Tetragonal TaPt2Al5 from first principles

TaPt2Al5 was derived from TaNi2Al5 (I4/mmm) by replacing Ni by Pt.

The geometry is from r2SCAN (our DFT code, 500 eV cutoff) under symmetry constraints. Values from the hybrid HSE06 (our DFT code), PBEsol (our DFT code) and the machine-learned potential MACE-MPA-0 follow a separate relaxation.

Computing times, on virtual CPUs of a shared Intel Xeon server
Method | k-points | One run
r2SCAN (our DFT code) | 9×9×9 | 98 s on 1 CPU
r2SCAN (VASP) | 9×9×9 | not given
PBEsol (our DFT code) | 9×9×9 | 67 s on 1 CPU
SCAN+rVV10 (VASP) | 9×9×9 | not given
r2SCAN+rVV10 (our DFT code) | 9×9×9 | 65 s on 1 CPU
HISS (our DFT code) | 7×7×7 | 1.7 min on 4 CPUs
HSE06 (our DFT code) | 7×7×7 | 97 s on 4 CPUs
MACE-MPA-0 | n/a | under 1 s on 1 CPU
One run is the wall time to compute the 8-atom cell from scratch, at fixed geometry with those k-points, plus any analysis of its bands, orbitals and charges, which differs between methods.

HSE06 tends to make a metal's bands too wide and its moments too large, so a GGA is often nearer to measurement. The density of states is a broadened average over interpolated bands, and can be 20% or more from the value at the Fermi level itself.

The crystal is tetragonal (I4/mmm). Its primitive cell in extended XYZ format, in Å:
8
Lattice="0 -3.935 0 -3.935 0 0 1.9675 -1.9675 -7.9033" pbc="T T T"
Al -1.967 -1.967 0
Al -1.967 -3.935 -5.813
Al 0 -1.967 -2.09
Al 0 -1.967 -5.813
Al -1.967 -3.935 -2.09
Pt -1.967 -1.967 -3.688
Pt 0 -3.935 -4.215
Ta 0 0 0

Property | r2SCAN | HSE06 | PBEsol | MACE-MPA-0
Formation energy (eV/atom) | −0.644 | −0.708 | −0.594 | −0.605
Volume per atom (Å³) | 15.30 | 15.32 | 15.18 | 15.34
Bulk modulus (GPa) | 149 | n/a | 150 | 146
Density of states at E_F (states/eV per atom) | 0.29 | 0.28 | 0.30 | n/a
Shear modulus (GPa) | 80 | n/a | 76 | 64
Debye temperature from elasticity (K) | 386 | n/a | 376 | 346
Highest phonon at Γ (cm⁻¹) | n/a | 360 | 353 | 324

It has no band gap in r2SCAN. It has none in HISS or HSE06 either. The force field EAM disagrees on the shear modulus, giving 27 GPa.

At 0 K, PBEsol finds no imaginary vibration at the zone centre.